Relaxed structures: Al3PAsSb

In Al3PAsSb, every Al atom was replaced by B or Ga. Each began in the structure of Al3PAsSb, and the atoms and the lattice relaxed within its symmetry.

Al3PAsSb (P3m1), relaxed in r2SCAN+rVV10 (VASP):
{"group": "P3m1", "cell": {"a": 4.071, "c": 10.018}, "sites": [["Al", "1a", 0, 0, 0.0163], ["Al", "1b", "1/3", "2/3", 0.3397], ["Al", "1c", "2/3", "1/3", 0.6459], ["As", "1a", 0, 0, 0.2609], ["P", "1b", "1/3", "2/3", 0.5764], ["Sb", "1c", "2/3", "1/3", 0.9108]]}

Al3PAsSb (P3m1), relaxed in PBE+D3 (CP2K):
{"group": "P3m1", "cell": {"a": 4.095, "c": 10.06}, "sites": [["Al", "1a", 0, 0, 0.0156], ["Al", "1b", "1/3", "2/3", 0.3398], ["Al", "1c", "2/3", "1/3", 0.6461], ["As", "1a", 0, 0, 0.2609], ["P", "1b", "1/3", "2/3", 0.5764], ["Sb", "1c", "2/3", "1/3", 0.9113]]}

B3PAsSb (P3m1), relaxed in LDA (VASP):
{"group": "P3m1", "cell": {"a": 3.414, "c": 8.381}, "sites": [["As", "1a", 0, 0, 0.2598], ["B", "1a", 0, 0, 0.0179], ["B", "1b", "1/3", "2/3", 0.3413], ["B", "1c", "2/3", "1/3", 0.6435], ["P", "1b", "1/3", "2/3", 0.5727], ["Sb", "1c", "2/3", "1/3", 0.9148]]}

B3PAsSb (P3m1), relaxed in PBE+D3 (CP2K):
{"group": "P3m1", "cell": {"a": 3.449, "c": 8.454}, "sites": [["As", "1a", 0, 0, 0.2598], ["B", "1a", 0, 0, 0.017], ["B", "1b", "1/3", "2/3", 0.3417], ["B", "1c", "2/3", "1/3", 0.6437], ["P", "1b", "1/3", "2/3", 0.5724], ["Sb", "1c", "2/3", "1/3", 0.9154]]}

Ga3PAsSb (P3m1), relaxed in LDA (VASP):
{"group": "P3m1", "cell": {"a": 4.025, "c": 9.884}, "sites": [["As", "1a", 0, 0, 0.2595], ["Ga", "1a", 0, 0, 0.015], ["Ga", "1b", "1/3", "2/3", 0.3393], ["Ga", "1c", "2/3", "1/3", 0.6472], ["P", "1b", "1/3", "2/3", 0.5766], ["Sb", "1c", "2/3", "1/3", 0.9123]]}

Ga3PAsSb (P3m1), relaxed in r2SCAN+rVV10 (VASP):
{"group": "P3m1", "cell": {"a": 4.052, "c": 9.963}, "sites": [["As", "1a", 0, 0, 0.2594], ["Ga", "1a", 0, 0, 0.0152], ["Ga", "1b", "1/3", "2/3", 0.3393], ["Ga", "1c", "2/3", "1/3", 0.6474], ["P", "1b", "1/3", "2/3", 0.5761], ["Sb", "1c", "2/3", "1/3", 0.9125]]}

Ga3PAsSb (P3m1), relaxed in PBE+D3 (CP2K):
{"group": "P3m1", "cell": {"a": 4.106, "c": 10.08}, "sites": [["As", "1a", 0, 0, 0.2594], ["Ga", "1a", 0, 0, 0.0156], ["Ga", "1b", "1/3", "2/3", 0.3381], ["Ga", "1c", "2/3", "1/3", 0.6481], ["P", "1b", "1/3", "2/3", 0.5758], ["Sb", "1c", "2/3", "1/3", 0.913]]}

Ga3PAsSb (P3m1), held on the lattice of Al3PAsSb, relaxed in LDA (VASP):
{"group": "P3m1", "cell": {"a": 4.053, "c": 9.967}, "sites": [["As", "1a", 0, 0, 0.2593], ["Ga", "1a", 0, 0, 0.0149], ["Ga", "1b", "1/3", "2/3", 0.3394], ["Ga", "1c", "2/3", "1/3", 0.6475], ["P", "1b", "1/3", "2/3", 0.5763], ["Sb", "1c", "2/3", "1/3", 0.9127]]}

Ga3PAsSb (P3m1), held on the lattice of Al3PAsSb, relaxed in PBE+D3 (CP2K):
{"group": "P3m1", "cell": {"a": 4.095, "c": 10.059}, "sites": [["As", "1a", 0, 0, 0.2596], ["Ga", "1a", 0, 0, 0.0158], ["Ga", "1b", "1/3", "2/3", 0.3382], ["Ga", "1c", "2/3", "1/3", 0.6479], ["P", "1b", "1/3", "2/3", 0.5758], ["Sb", "1c", "2/3", "1/3", 0.9128]]}
